Crystal record: RbVOBr4 (C2)

The starting structure is a calculated one from the Alexandria database (agm002231619). Relaxed with PBEsol (VASP) in place of PBEsol (our DFT code), this cell has proportions that differ by 2%, so its geometry is uncertain.

Structure relaxed by PBEsol in our DFT code. Relaxed separately: the hybrid HSE06 (our DFT code), the machine-learned potential PET-OMat-S and r2SCAN (our DFT code).

Computing times, on virtual CPUs of a shared AMD EPYC server
Method | k-points | One run
PBEsol (our DFT code) | 6×6×4 | 40 s on 1 CPU
r2SCAN (our DFT code) | 6×6×4 | 45 s on 1 CPU
B1WC (VASP) | 4×4×2 | not given
HSE06 (our DFT code) | 4×4×3 | 97 s on 1 CPU
PET-OMat-S | n/a | under 1 s on 1 CPU
One run is the wall time to compute the 7-atom cell from scratch, at fixed geometry with those k-points, plus any analysis of its bands, orbitals and charges, which differs between methods. Semilocal runs correct the energies, forces and stresses of HSE06 (our DFT code) for a coarse k-mesh, and a single run's time leaves them out.

The formation energy's elemental references include the Br2 molecule. The HSE06 k-mesh is coarse, which can put its gap about 0.05 eV off.

The crystal is monoclinic (C2). Its primitive cell in fractional coordinates:
a, b, c = 6.568, 6.568, 7.28 Å; α, β, γ = 107.42°, 107.42°, 41.88°
O 0.9353 0.0647 0.5
V 0.6008 0.3992 0.5
Br 0.6323 0.6507 0.346
Br 0.3493 0.3677 0.654
Br 0.6417 0.655 0.8079
Br 0.345 0.3583 0.1921
Rb 0.9965 0.0035 0

Property | PBEsol | HSE06 | PET-OMat-S | r2SCAN
Band gap (eV) | 0.70 | 1.91 | n/a | 0.96
Formation energy (eV/atom) | −1.465 | −1.498 | n/a | −1.619
Volume per atom (Å³) | 28.38 | 33.44 | 34.67 | 29.75
Bulk modulus (GPa) | 8 | 4 | 5 | 9
Shear modulus (GPa) | 4 | 2 | 4 | 5
Debye temperature from elasticity (K) | 115 | 88 | 114 | 126

In PBEsol the gap is nearly direct; the valence edge is mainly Br p; the conduction edge is mainly V d. Local-orbital LDA in the program CP2K has no result, as it relaxes the crystal to another structure. Local-orbital LDA in the program SIESTA has no result, as it relaxes the crystal to another structure.

At 0 K, PBEsol finds no imaginary vibration at the zone centre, though PET-OMat-S finds a vibration that is very soft or unstable.